Relaxed structures: Cr3Rh4

The amount of Mn in Cr3Rh4 was varied, by putting it in place of one Cr atom (next to 5 Cr and 7 Rh) in cells of 28 and 14 atoms. In each cell the atoms and the lattice relaxed.

Cr3Rh4 (C2/m), relaxed in HSE06:
{"group": "C2/m", "cell": {"a": 8.347, "b": 3.601, "c": 5.971, "beta": 98.23}, "sites": [["Cr", "2a", 0, 0, 0], ["Cr", "4i", 0.1993, 0.5, 0.1508], ["Rh", "4i", 0.0826, 0.5, 0.7501], ["Rh", "4i", 0.1412, 0, 0.4137]]}

Mn substituting for Cr (next to 5 Cr and 7 Rh) in Cr3Rh4 (C2/m), 8.33% Mn, spin-polarized, relaxed in PBEsol (doubtful):
28
Lattice="-0.859 3.6604 5.8069 -0.859 -3.6604 5.8069 8.3262 0 0.0829" pbc="T T T"
Cr 8.31 0 0.089
Cr 5.792 0 0.913
Rh 3.3 0 1.551
Rh 0.839 0 2.431
Rh 2.472 -1.829 3.407
Rh 2.472 1.829 3.407
Rh 6.628 0 3.461
Rh -0.001 -1.839 4.303
Rh 4.169 0 4.333
Rh -0.001 1.839 4.303
Cr 5.854 -1.829 5.023
Mn 1.68 0 5.012
Cr 5.854 1.829 5.023
Cr 3.305 -1.823 5.84
Cr 3.305 1.823 5.84
Cr 7.459 0 5.879
Cr 0.751 -1.836 6.673
Cr 4.931 0 6.71
Cr 0.751 1.836 6.673
Rh 6.603 -1.826 7.395
Rh 2.441 0 7.386
Rh 6.603 1.826 7.395
Rh -0.026 0 8.232
Rh 4.142 -1.829 8.274
Rh 4.142 1.829 8.274
Rh 5.779 0 9.272
Rh 3.311 0 10.145
Cr 0.834 0 10.787

Mn substituting for Cr (next to 5 Cr and 7 Rh) in Cr3Rh4 (C2/m), 8.33% Mn, spin-polarized, relaxed in r2SCAN (doubtful):
28
Lattice="-0.9572 3.8171 5.9099 -0.9572 -3.8171 5.9099 8.4803 0 -0.0336" pbc="T T T"
Cr 8.474 0 -0.028
Cr 5.873 0 0.903
Rh 3.296 0 1.604
Rh 0.772 0 2.459
Rh 2.505 -1.905 3.4
Rh 6.744 0 3.388
Rh 2.505 1.905 3.4
Rh -0.02 -1.923 4.282
Rh 4.231 0 4.256
Rh -0.02 1.923 4.282
Cr 5.893 -1.911 4.965
Mn 1.658 0 5.021
Cr 5.893 1.911 4.965
Cr 3.284 -1.908 5.891
Cr -0.955 0 5.905
Cr 3.284 1.908 5.891
Cr 0.667 -1.917 6.818
Cr 4.905 0 6.797
Cr 0.667 1.917 6.818
Rh 6.58 -1.907 7.498
Rh 6.58 1.907 7.498
Rh 2.35 0 7.562
Rh 4.067 -1.908 8.383
Rh -0.174 0 8.393
Rh 4.067 1.908 8.383
Rh 5.79 0 9.301
Rh 3.264 0 10.175
Cr 0.699 0 10.889

Mn substituting for Cr (next to 5 Cr and 7 Rh) in Cr3Rh4 (C2/m), 16.7% Mn, spin-polarized, relaxed in PBEsol (doubtful):
14
Lattice="-4.1595 1.8358 -0.0459 4.1587 5.5055 0.0419 0.8537 -3.6676 -5.793" pbc="T T T"
Cr -1.668 -0.016 -4.967
Cr 2.484 1.85 -4.933
Rh 0 -1.832 -4.284
Rh -0.009 1.833 -4.269
Rh 1.692 0.006 -3.383
Rh 1.699 3.668 -3.377
Rh -0.84 0.003 -2.434
Rh -0.828 3.673 -2.441
Rh 0.852 1.82 -1.504
Rh 0.851 5.524 -1.516
Cr -1.621 1.846 -0.865
Mn 2.515 3.669 -0.792
Cr 0.003 3.677 -0.018
Cr 4.147 5.497 0.042

Mn substituting for Cr (next to 5 Cr and 7 Rh) in Cr3Rh4 (C2/m), 16.7% Mn, spin-polarized, relaxed in r2SCAN (doubtful):
14
Lattice="-4.2407 1.9095 0.0169 4.2416 5.7301 -0.018 0.9574 -3.8188 -5.9138" pbc="T T T"
Cr 5.194 1.908 -5.929
Cr -1.661 -0.004 -4.985
Cr 2.579 1.916 -5.009
Rh 0.012 -1.907 -4.294
Rh 0.024 1.91 -4.246
Rh 1.736 3.825 -3.455
Rh 1.74 -0.001 -3.426
Rh -0.776 -0.002 -2.49
Rh -0.768 3.823 -2.499
Rh 0.938 1.895 -1.635
Rh 0.943 5.74 -1.639
Cr -1.628 1.915 -0.915
Mn 2.614 3.816 -0.891
Cr 0.003 3.821 -0.009
